Relaxed structures: ZrGe

In ZrGe, every Zr atom was replaced by Ti or Hf. Each began in the structure of ZrGe, and the atoms and the lattice relaxed within its symmetry.

TiGe (Pnma), held on the lattice of ZrGe, relaxed in r2SCAN:
{"group": "Pnma", "cell": {"a": 7.103, "b": 3.917, "c": 5.407}, "sites": [["Ge", "4c", 0.0557, 0.25, 0.6645], ["Ti", "4c", 0.1769, 0.25, 0.1395]]}

TiGe (Pnma), held on the lattice of ZrGe, relaxed in PBEsol:
{"group": "Pnma", "cell": {"a": 7.026, "b": 3.892, "c": 5.363}, "sites": [["Ge", "4c", 0.0526, 0.25, 0.6638], ["Ti", "4c", 0.178, 0.25, 0.1383]]}

TiGe (Pnma), held on the lattice of ZrGe, relaxed in HSE06:
{"group": "Pnma", "cell": {"a": 7.073, "b": 3.897, "c": 5.4}, "sites": [["Ge", "4c", 0.059, 0.25, 0.6611], ["Ti", "4c", 0.1725, 0.25, 0.1368]]}
